Magnetic moments of TmCr4C (P6/mmm)

The starting structure is that of GdNi4B (P6/mmm), with Gd replaced by Tm, Ni replaced by Cr, and B replaced by C.

VASP relaxed the atoms and the lattice in PBE, with PBE PAW potentials (C, Cr_pv, Tm_3), a 520 eV cutoff, Gaussian smearing of 0.1 eV and 6×6×4 k-points along the computed cell's own vectors. The spins are collinear and spin–orbit coupling is left out, so no moment has an orbital part. An atom's moment is the part within a sphere round it, so the atoms' moments needn't add up to the cell's. In a test, a search of spin orders like the one below ended with antiparallel spins for three in four known antiferromagnets, and with parallel ones for seven in eight ferromagnets.

Computing times, on virtual CPUs of a shared server
Method | k-points | Work | Runs | Total CPU time
PBE (VASP) | 6×6×4 | 1 cell of 12 atoms, relaxed | 7 | 9.5 h
A total includes any relaxation, mostly from another method's geometry, and further runs for band edges, spin states, other properties or references, whose cells and meshes can differ.

The 4f electrons of Tm are frozen in the core, as in Tm³⁺, so no computed moment includes theirs. By Hund's rules the free ion has 7 μB, from spin and orbit together, and a crystal's field can lower that. The PBE formation energy is against the pure elements, each relaxed by the same method, and has no fitted corrections. In a test on known compounds, such values lay typically 0.05 eV per atom from measured enthalpies, and over 0.18 in one case of ten.

Net spin moment of the 12-atom cell, without the 4f electrons of Tm: PBE gives 0.08 μB
Formation energy: PBE gives 0.121 eV/atom
Volume: PBE gives 12.92 Å³ per atom

In PBE the state given has no atom with a moment of 0.1 μB or more, and no gap or one of under 0.1 eV. Its spins started with sizes of 3 μB on Cr. The crystal was first relaxed from a start with parallel spins, and two other patterns of signs were then tried at that geometry. The first state is the one given. The nearest other had no atom with a moment of 0.1 μB or more, with a net moment of 0.00 μB for this cell, and lay within 1 meV per atom of Cr of it, above or below. So small a difference leaves the true order open. The relaxation kept the symmetry of the atoms and their starting spins. Any distortions of under 0.02 Å were then averaged out.

As the formation energy is positive, the crystal is unstable against its elements in this method.

The crystal is hexagonal (P6/mmm). Its 12-atom cell in extended XYZ format, in Å:
12
Lattice="5.1147 0 0 -2.5574 4.4295 0 0 0 6.8441" pbc="T T T"
C 0 2.953 3.422
C 2.557 1.476 3.422
Cr 0 2.953 0
Cr 2.557 1.476 0
Cr 2.557 0 4.861
Cr -1.279 2.215 4.861
Cr 1.279 2.215 4.861
Cr 2.557 0 1.983
Cr -1.279 2.215 1.983
Cr 1.279 2.215 1.983
Tm 0 0 0
Tm 0 0 3.422

Spin moments in μB, without the 4f electrons of Tm, in the same order of atoms:
PBE: 0.00 0.00 −0.01 −0.01 0.02 0.02 0.02 0.02 0.02 0.02 0.00 0.00